Crystal record: Mg14SiPb (Amm2)

This crystal was built from Mg14SiBi (Amm2) by replacing Bi by Pb.

Method
PBE: plane-wave DFT (VASP), gave the structure
SevenNet-l3i5: machine-learned potential, relaxed for itself

Computing times, on virtual CPUs of a shared server
Method | k-points | One run
PBE (VASP) | 3×6×6 | 3.1 min on 2 CPUs
r2SCAN (VASP) | 3×6×6 | 14 min on 2 CPUs
SevenNet-l3i5 | n/a | under 1 s on 1 CPU
One run is the wall time to compute the 16-atom cell from scratch, at fixed geometry with those k-points, plus any analysis of its bands, orbitals and charges, which differs between methods.

The density of states is a broadened average over interpolated bands, and can be 20% or more from the value at the Fermi level itself. The k-mesh alone can make changes of about 3% in the density of states, so its trend here is hardly resolved.

Properties
Method | Formation energy (eV/atom) | Volume per atom (Å³) | Bulk modulus (GPa) | Density of states within 0.4 eV of E_F (states/eV per atom)
PBE | 0.024 | 22.64 | n/a | 0.41
SevenNet-l3i5 | 0.032 | 22.73 | 37 | n/a

It has no band gap in PBE, and the states at the Fermi level are mainly Mg p and Mg s.

Stability
At 0 K, SevenNet-l3i5 finds no imaginary vibration in a supercell of 64 atoms. In PBE it is unstable against its elements.

Structure
The crystal is orthorhombic (Amm2). Its primitive cell in POSCAR format:
Mg14SiPb
1.0
0 10.1238 0
-3.2973 0 5.4248
3.2973 0 5.4248
Mg Si Pb
14 1 1
Direct
0 0.1629 0.1629
0 0.6611 0.6611
0.5 0.1575 0.6645
0 0.1673 0.6602
0.5 0.6645 0.1575
0 0.6602 0.1673
0.2562 0.3257 0.8466
0.7438 0.3257 0.8466
0.2562 0.8466 0.3257
0.7438 0.8466 0.3257
0.2552 0.3349 0.3349
0.7448 0.3349 0.3349
0.2443 0.8364 0.8364
0.7557 0.8364 0.8364
0.5 0.1751 0.1751
0.5 0.6642 0.6642